Computed properties of Ba2In3GaO8 (P3)

This crystal was derived from BaAl2O4 (P6322) by replacing 25% of the Al by Ga in an ordered pattern, then replacing Al by In.

How was it computed?
We optimised the atoms and lattice with plane-wave HSE06 in our DFT code, keeping the symmetry. For comparison we relaxed it with r2SCAN (our DFT code) and the machine-learned potential MACE-MPA-0+D3(BJ).

Computing times, on virtual CPUs of a shared AMD EPYC server
Method | k-points | One run
HSE06 (our DFT code) | 5×5×3 | 1.9 min on 4 CPUs
HSE06 (VASP) | 3×3×2 | not given
r2SCAN (our DFT code) | 5×5×3 | 84 s on 1 CPU
revTPSS (VASP) | 5×5×3 | not given
HISS (our DFT code) | 3×3×2 | 1.7 min on 1 CPU
HSE06+BSE (VASP) | 5×5×3 | not given
MACE-MPA-0+D3(BJ) | n/a | under 1 s on 1 CPU
One run is the wall time to compute the 14-atom cell from scratch, at fixed geometry with those k-points, plus any analysis of its bands, orbitals and charges, which differs between methods. Semilocal runs correct the energies, forces and stresses of HSE06 (VASP) for a coarse k-mesh, and a single run's time leaves them out. The time of a method with +BSE in its name includes its semilocal bands and screening, but not the run whose gap it borrows.

A machine-learned potential finds that this structure, once disturbed, distorts and gains at least 73 meV per atom.

Where are the atoms?
data_Ba2In3GaO8
_symmetry_space_group_name_H-M 'P3'
_symmetry_Int_Tables_number 143
_cell_length_a 5.653
_cell_length_b 5.653
_cell_length_c 9.371
_cell_angle_alpha 90
_cell_angle_beta 90
_cell_angle_gamma 120
loop_
_atom_site_label
_atom_site_fract_x
_atom_site_fract_y
_atom_site_fract_z
O1 0.3333 0.6667 0.2425
O2 0.6667 0.3333 0.7529
O3 0.3112 0.3381 0.0024
O4 0.2984 0 0.4974
Ga1 0.3333 0.6667 0.0496
In1 0.6667 0.3333 0.5401
In2 0.3333 0.6667 0.4557
In3 0.6667 0.3333 0.9658
Ba1 0 0 0.2441
Ba2 0 0 0.7499

What is known of its stability?
At 0 K, PBEsol in our DFT code finds it unstable, with imaginary vibration at the zone centre (down to 138i cm⁻¹).

What does the calculation predict?
Band gap (eV): HSE06 gives 3.18, r2SCAN gives 2.13
Formation energy (eV/atom): HSE06 gives −1.895, r2SCAN gives −2.063
Volume per atom (Å³): HSE06 gives 18.53, r2SCAN gives 18.41, MACE-MPA-0+D3(BJ) gives 18.70
Harmonic-mean electron mass (m_e): r2SCAN gives 0.330

In HSE06 the gap is direct; the valence edge is mainly O p; the conduction edge is mainly In s, O s and O p. Excitons were added by the Bethe-Salpeter equation (HSE06+BSE, in VASP), on r2SCAN bands moved rigidly to the gap of HSE06. The equation's k-mesh and limited bands can put its refractive index 5% off, or 10% near the absorption edge. HSE06's gap is often 1 to 3 eV too narrow in a wide-gap crystal, and about 1 eV in a thin film, which puts the excitons too low by as much, and an index up to 15% too high. In HSE06+BSE, the mean refractive index at 589 nm is 2.13.